Crystal record: Ba2BiI (P4/mmm)

Ba2BiI was modelled from Ca2BiI (R-3m) by rearranging the I and Bi atoms into a pattern of space group P2/m, then replacing Ca by Ba.

The geometry is from PBEsol (VASP, 520 eV cutoff) under symmetry constraints. Single-point runs followed with the hybrid HSE06 (VASP). Values from the machine-learned potential PET-OMat-S and r2SCAN (VASP) follow a separate relaxation.

Computing times, on virtual CPUs of a shared AMD EPYC server
Method | k-points | One run
PBEsol (VASP) | 8×8×6 | 2.3 min on 1 CPU
r2SCAN (VASP) | 8×8×6 | 2.8 min on 4 CPUs
TM (VASP) | 8×8×6 | 2.7 min on 4 CPUs
HSE06 (VASP) | 8×8×6 | 8.5 min on 16 CPUs
PET-OMat-S | n/a | under 1 s on 1 CPU
One run is the wall time to compute the 4-atom cell from scratch, at fixed geometry with those k-points, plus any analysis of its bands, orbitals and charges, which differs between methods. HSE06 (VASP) takes its exact exchange from every second k-point along each axis.

The formation energy's elemental references include the I2 molecule. HSE06 tends to make a metal's bands too wide and its moments too large, so a GGA is often nearer to measurement. The density of states is a broadened average over interpolated bands, and can be 20% or more from the value at the Fermi level itself.

data_Ba2BiI
_symmetry_space_group_name_H-M 'P4/mmm'
_symmetry_Int_Tables_number 123
_cell_length_a 4.986
_cell_length_b 4.986
_cell_length_c 6.935
_cell_angle_alpha 90
_cell_angle_beta 90
_cell_angle_gamma 90
loop_
_atom_site_label
_atom_site_fract_x
_atom_site_fract_y
_atom_site_fract_z
Ba1 0 0 0.5
Ba2 0.5 0.5 0
I1 0.5 0.5 0.5
Bi1 0 0 0

Property | PBEsol | HSE06 | PET-OMat-S | r2SCAN
Formation energy (eV/atom) | −1.370 | n/a | −1.291 | −1.585
Volume per atom (Å³) | 43.09 | n/a | 46.47 | 45.78
Bulk modulus (GPa) | 26 | n/a | 23 | 25
Density of states at E_F (states/eV per atom) | 0.21 | 0.08 | n/a | 0.12
Shear modulus (GPa) | 13 | n/a | 12 | 14
Debye temperature from elasticity (K) | 143 | n/a | 135 | 148
Highest phonon at Γ (cm⁻¹) | 108 | n/a | 98 | 108

It has no band gap in PBEsol, and the states at the Fermi level are mainly Bi p and Ba d. It has none in HSE06 either.

At 0 K, PBEsol finds no imaginary vibration at the zone centre.